Relaxed structures: BiSb3S3Te3

In BiSb3S3Te3, one Sb atom in 9 (site 3 of 3) was replaced by Ge, Sn or Pb. All runs used one cell of 30 atoms, in which the atoms and the lattice relaxed.

BiSb3S3Te3 (Cm), relaxed in PBE+D3(BJ):
{"group": "Cm", "cell": {"a": 7.12, "b": 4.114, "c": 19.201, "beta": 97.16}, "sites": [["Bi", "2a", 0.294, 0.5, 0.3836], ["S", "2a", 0.103, 0, 0.3114], ["S", "2a", 0.3922, 0.5, 0.6746], ["S", "2a", 0.3958, 0, 0.1851], ["Sb", "2a", 0.2019, 0, 0.6052], ["Sb", "2a", 0.2062, 0.5, 0.1175], ["Sb", "2a", 0.3005, 0, 0.9025], ["Te", "2a", 0.0039, 0, 0.0115], ["Te", "2a", 0.1025, 0.5, 0.8092], ["Te", "2a", 0.4999, 0, 0.4994]]}

Ge substituting for Sb (site 3 of 3) in BiSb3S3Te3 (Cm), 1 in 9, relaxed in PBE+D3(BJ):
30
Lattice="-6.1113 3.5476 0.0013 6.0946 3.5187 -0.0026 -2.0255 -1.1694 -19.0907" pbc="T T T"
Te 4.062 2.345 -18.93
Te -4.077 2.369 -18.932
Te -0.003 2.351 -18.933
Sb -2.032 3.543 -16.858
Sb 2.036 3.535 -16.859
Sb 0.01 0.006 -16.849
S -2.031 1.185 -15.551
S 2.04 1.178 -15.551
S -0.006 4.715 -15.552
S 4.064 2.346 -13.091
S -4.075 2.364 -13.118
S -0.007 2.355 -13.12
Bi 0.019 0.011 -11.692
Bi -2.038 3.519 -11.692
Bi 2.012 3.542 -11.694
Te -2.031 1.146 -9.504
Te 2.074 1.198 -9.501
Te -0.04 4.734 -9.505
Sb -4.06 2.375 -7.515
Sb 0.01 2.362 -7.516
Ge 4.075 2.353 -7.495
S -0.028 -0.016 -6.203
S 2.081 3.508 -6.206
S -2.033 3.596 -6.204
Te -2.05 1.182 -3.722
Te 2.015 1.163 -3.719
Te -0.018 4.7 -3.723
Sb 4.058 2.343 -1.944
Sb -4.082 2.358 -1.923
Sb -0.015 2.352 -1.924

Sn substituting for Sb (site 3 of 3) in BiSb3S3Te3 (Cm), 1 in 9, relaxed in PBE+D3(BJ):
30
Lattice="-6.1547 3.5958 0.0058 6.1179 3.5322 -0.0117 -2.0129 -1.1621 -19.0333" pbc="T T T"
Te 4.087 2.359 -18.87
Te -4.09 2.399 -18.826
Te -0.004 2.387 -18.832
Sb 0.057 0.033 -16.795
Sb -2.028 3.576 -16.811
Sb 2.046 3.584 -16.817
S -2.021 1.249 -15.512
S 2.033 1.174 -15.495
S 0.035 4.753 -15.518
S -4.101 2.393 -13.102
S -0.015 2.38 -13.108
S 4.093 2.363 -13.129
Bi 0.011 0.006 -11.723
Bi -2.049 3.572 -11.709
Bi 2.032 3.567 -11.715
Te -2.03 1.215 -9.543
Te 2.074 1.197 -9.527
Te 0 4.762 -9.549
Sb -4.061 2.422 -7.497
Sb 0.031 2.4 -7.503
Sn 4.118 2.378 -7.467
S 0.132 0.076 -6.123
S -2.025 3.51 -6.144
S 1.991 3.619 -6.15
Te -2.086 1.165 -3.666
Te 2.005 1.157 -3.69
Te -0.071 4.739 -3.672
Sb -4.132 2.39 -1.893
Sb -0.033 2.355 -1.899
Sb 4.071 2.35 -1.891

Pb substituting for Sb (site 3 of 3) in BiSb3S3Te3 (Cm), 1 in 9, relaxed in PBE+D3(BJ):
30
Lattice="-6.1619 3.5742 0.0017 6.1474 3.5492 -0.0034 -2.0415 -1.1786 -19.1681" pbc="T T T"
Te -4.106 2.376 -18.964
Te -0.01 2.38 -18.965
Te 4.108 2.372 -18.972
Sb 0.022 0.013 -16.9
Sb -2.049 3.573 -16.899
Sb 2.056 3.562 -16.901
S -2.046 1.203 -15.625
S 2.052 1.185 -15.611
S 0.005 4.75 -15.627
S -4.108 2.382 -13.214
S -0.006 2.375 -13.216
S 4.101 2.368 -13.201
Bi 0.009 0.005 -11.814
Bi -2.056 3.56 -11.816
Bi 2.041 3.563 -11.818
Te -2.048 1.185 -9.661
Te 2.067 1.193 -9.661
Te -0.012 4.757 -9.663
Sb -4.095 2.389 -7.6
Sb 0.007 2.382 -7.602
Pb 4.109 2.373 -7.458
S 0.264 0.153 -6.189
S -2.049 3.288 -6.191
S 1.808 3.705 -6.193
Te 2.065 1.192 -3.651
Te -2.065 1.152 -3.646
Te -0.049 4.759 -3.648
Sb -4.116 2.38 -1.877
Sb -0.011 2.369 -1.879
Sb 4.093 2.363 -1.845
